Relaxed structures: C2As2F12N2Te4

Hydrostatic pressure was applied to C2As2F12N2Te4. The atoms and the lattice relaxed at each pressure.

C2As2F12N2Te4 (P21/c), relaxed in HSE06+D3 (VASP):
{"group": "P2_1/c", "cell": {"a": 6.772, "b": 10.481, "c": 13.115, "beta": 114.79}, "sites": [["As", "4e", 0.3242, 0.5553, 0.2902], ["C", "4e", 0.0054, 0.0649, 0.0083], ["F", "4e", 0.0824, 0.6459, 0.2439], ["F", "4e", 0.1898, 0.0654, 0.8278], ["F", "4e", 0.2342, 0.0095, 0.6562], ["F", "4e", 0.4035, 0.6237, 0.4236], ["F", "4e", 0.4414, 0.5351, 0.6633], ["F", "4e", 0.45, 0.6795, 0.2535], ["N", "4e", 0.0143, 0.1738, 0.0222], ["Te", "4e", 0.2638, 0.5925, 0.8964], ["Te", "4e", 0.3492, 0.1539, 0.4444]]}

C2As2F12N2Te4 (P21/c), at 0.5 GPa, relaxed in HSE06+D3 (VASP):
{"group": "P2_1/c", "cell": {"a": 6.65, "b": 10.378, "c": 12.965, "beta": 114.41}, "sites": [["As", "4e", 0.3291, 0.5535, 0.2912], ["C", "4e", 0.0066, 0.0653, 0.0096], ["F", "4e", 0.0881, 0.6487, 0.246], ["F", "4e", 0.1858, 0.0667, 0.8272], ["F", "4e", 0.2358, 0.0094, 0.6551], ["F", "4e", 0.4113, 0.62, 0.4267], ["F", "4e", 0.438, 0.5421, 0.6638], ["F", "4e", 0.4637, 0.6772, 0.2563], ["N", "4e", 0.0178, 0.1749, 0.0258], ["Te", "4e", 0.2619, 0.5943, 0.8961], ["Te", "4e", 0.3462, 0.1545, 0.4432]]}

C2As2F12N2Te4 (P21/c), at 0.5 GPa, relaxed in rVV10 (our DFT code):
{"group": "P2_1/c", "cell": {"a": 6.448, "b": 10.353, "c": 12.873, "beta": 113.01}, "sites": [["As", "4e", 0.3372, 0.5515, 0.294], ["C", "4e", 0.009, 0.065, 0.0116], ["F", "4e", 0.0904, 0.6541, 0.2508], ["F", "4e", 0.1754, 0.0711, 0.8263], ["F", "4e", 0.2416, 0.007, 0.6531], ["F", "4e", 0.4188, 0.6133, 0.4343], ["F", "4e", 0.4267, 0.5517, 0.6639], ["F", "4e", 0.4884, 0.6779, 0.2633], ["N", "4e", 0.0248, 0.1753, 0.0313], ["Te", "4e", 0.2529, 0.5984, 0.8953], ["Te", "4e", 0.3393, 0.1583, 0.4405]]}

C2As2F12N2Te4 (P21/c), at 0.5 GPa, relaxed in r2SCAN+D3(BJ) (our DFT code):
{"group": "P2_1/c", "cell": {"a": 6.529, "b": 10.327, "c": 12.756, "beta": 113.75}, "sites": [["As", "4e", 0.3312, 0.5529, 0.2943], ["C", "4e", 0.0089, 0.0649, 0.0117], ["F", "4e", 0.0869, 0.6485, 0.2498], ["F", "4e", 0.1835, 0.0691, 0.8287], ["F", "4e", 0.2401, 0.0071, 0.6559], ["F", "4e", 0.411, 0.6162, 0.4323], ["F", "4e", 0.4339, 0.5436, 0.6619], ["F", "4e", 0.4693, 0.6789, 0.2617], ["N", "4e", 0.0238, 0.1745, 0.0314], ["Te", "4e", 0.2585, 0.5945, 0.8923], ["Te", "4e", 0.3465, 0.1569, 0.442]]}

C2As2F12N2Te4 (P21/c), at 1 GPa, relaxed in HSE06+D3 (VASP):
{"group": "P2_1/c", "cell": {"a": 6.556, "b": 10.292, "c": 12.85, "beta": 114.07}, "sites": [["As", "4e", 0.3322, 0.5521, 0.2919], ["C", "4e", 0.0075, 0.0656, 0.0105], ["F", "4e", 0.0903, 0.6496, 0.247], ["F", "4e", 0.1835, 0.0685, 0.8268], ["F", "4e", 0.2383, 0.0097, 0.6545], ["F", "4e", 0.4147, 0.6174, 0.4288], ["F", "4e", 0.4345, 0.5462, 0.6637], ["F", "4e", 0.472, 0.6765, 0.2583], ["N", "4e", 0.0204, 0.1758, 0.0282], ["Te", "4e", 0.2603, 0.5954, 0.8958], ["Te", "4e", 0.3448, 0.1554, 0.4424]]}

C2As2F12N2Te4 (P21/c), at 2 GPa, relaxed in HSE06+D3 (VASP):
{"group": "P2_1/c", "cell": {"a": 6.399, "b": 10.177, "c": 12.664, "beta": 113.41}, "sites": [["As", "4e", 0.3361, 0.5514, 0.293], ["C", "4e", 0.0088, 0.0661, 0.0115], ["F", "4e", 0.0906, 0.6507, 0.2491], ["F", "4e", 0.1819, 0.0706, 0.8273], ["F", "4e", 0.2416, 0.009, 0.6536], ["F", "4e", 0.4187, 0.615, 0.4318], ["F", "4e", 0.4277, 0.549, 0.6641], ["F", "4e", 0.481, 0.6777, 0.2606], ["N", "4e", 0.0239, 0.1772, 0.0308], ["Te", "4e", 0.2574, 0.5962, 0.8951], ["Te", "4e", 0.3437, 0.1568, 0.4413]]}
